Relaxed structures: CuF3

Shear strain was applied to CuF3 between [010] and [001]. The strain is the decrease of the right angle between them, in hundredths of a radian. Only the atoms relaxed in the strained cells.

CuF3 (C2/m), spin-polarized, relaxed in r2SCAN+D3(BJ) (VASP):
{"group": "C2/m", "cell": {"a": 5.007, "b": 8.661, "c": 4.689, "beta": 110.48}, "sites": [["Cu", "4g", 0, 0.1665, 0], ["F", "4i", 0.215, 0, 0.2336], ["F", "8j", 0.2444, 0.1797, 0.7687]]}

CuF3 (C2/m), spin-polarized, relaxed in rev-vdW-DF2 (VASP):
{"group": "C2/m", "cell": {"a": 5.082, "b": 8.788, "c": 4.749, "beta": 110.37}, "sites": [["Cu", "4g", 0, 0.1665, 0], ["F", "4i", 0.2146, 0, 0.2337], ["F", "8j", 0.2454, 0.1794, 0.7691]]}

CuF3 (C2/m), spin-polarized, relaxed in PBEsol+D3 (GPAW):
{"group": "C2/m", "cell": {"a": 5.034, "b": 8.703, "c": 4.672, "beta": 110.47}, "sites": [["Cu", "4g", 0, 0.1665, 0], ["F", "4i", 0.217, 0, 0.2364], ["F", "8j", 0.2453, 0.1787, 0.7661]]}

CuF3 (C2/m), +1.5% shear strain between [010] and [001], spin-polarized, relaxed in r2SCAN+D3(BJ) (VASP):
{"group": "P-1", "cell": {"a": 4.689, "b": 4.991, "c": 5.008, "alpha": 60.19, "beta": 69.52, "gamma": 80.65}, "sites": [["Cu", "2i", 0.0001, 0.6671, 0.1669], ["F", "2i", 0.2312, 0.3623, 0.0629], ["F", "2i", 0.2314, 0.6435, 0.4231], ["F", "2i", 0.2336, 0.0023, 0.7839]]}

CuF3 (C2/m), +1.5% shear strain between [010] and [001], spin-polarized, relaxed in rev-vdW-DF2 (VASP):
{"group": "P-1", "cell": {"a": 4.749, "b": 5.065, "c": 5.082, "alpha": 60.18, "beta": 69.63, "gamma": 80.7}, "sites": [["Cu", "2i", 0, 0.667, 0.167], ["F", "2i", 0.2309, 0.6441, 0.4238], ["F", "2i", 0.2309, 0.3619, 0.064], ["F", "2i", 0.2337, 0.0023, 0.7842]]}

CuF3 (C2/m), +3% shear strain between [010] and [001], spin-polarized, relaxed in r2SCAN+D3(BJ) (VASP):
{"group": "P-1", "cell": {"a": 4.689, "b": 4.98, "c": 5.008, "alpha": 60.42, "beta": 69.52, "gamma": 81.38}, "sites": [["Cu", "2i", 0.0001, 0.667, 0.1675], ["F", "2i", 0.2312, 0.3652, 0.061], ["F", "2i", 0.2315, 0.6463, 0.422], ["F", "2i", 0.2335, 0.0046, 0.7827]]}

CuF3 (C2/m), +3% shear strain between [010] and [001], spin-polarized, relaxed in rev-vdW-DF2 (VASP):
{"group": "P-1", "cell": {"a": 4.749, "b": 5.053, "c": 5.082, "alpha": 60.41, "beta": 69.63, "gamma": 81.43}, "sites": [["Cu", "2i", 0.0001, 0.667, 0.1675], ["F", "2i", 0.2309, 0.3649, 0.0621], ["F", "2i", 0.231, 0.647, 0.4227], ["F", "2i", 0.2336, 0.0047, 0.783]]}

CuF3 (C2/m), +4.5% shear strain between [010] and [001], spin-polarized, relaxed in r2SCAN+D3(BJ) (VASP):
{"group": "P-1", "cell": {"a": 4.69, "b": 4.969, "c": 5.008, "alpha": 60.65, "beta": 69.52, "gamma": 82.12}, "sites": [["Cu", "2i", 0.0002, 0.667, 0.168], ["F", "2i", 0.2312, 0.3683, 0.0591], ["F", "2i", 0.2317, 0.6492, 0.4209], ["F", "2i", 0.2334, 0.0068, 0.7815]]}

CuF3 (C2/m), +4.5% shear strain between [010] and [001], spin-polarized, relaxed in rev-vdW-DF2 (VASP):
{"group": "P-1", "cell": {"a": 4.75, "b": 5.042, "c": 5.083, "alpha": 60.64, "beta": 69.63, "gamma": 82.17}, "sites": [["Cu", "2i", 0.0002, 0.667, 0.1679], ["F", "2i", 0.231, 0.3679, 0.0601], ["F", "2i", 0.2311, 0.6499, 0.4217], ["F", "2i", 0.2335, 0.007, 0.7818]]}

CuF3 (C2/m), +4.5% shear strain between [010] and [001], spin-polarized, relaxed in PBEsol+D3 (SIESTA) (doubtful):
{"group": "P-1", "cell": {"a": 4.549, "b": 5.001, "c": 5.047, "alpha": 60.59, "beta": 69.09, "gamma": 81.9}, "sites": [["Cu", "2i", 0.0004, 0.6684, 0.1678], ["F", "2i", 0.2383, 0.3711, 0.0521], ["F", "2i", 0.2388, 0.6461, 0.4187], ["F", "2i", 0.2467, 0.0057, 0.785]]}
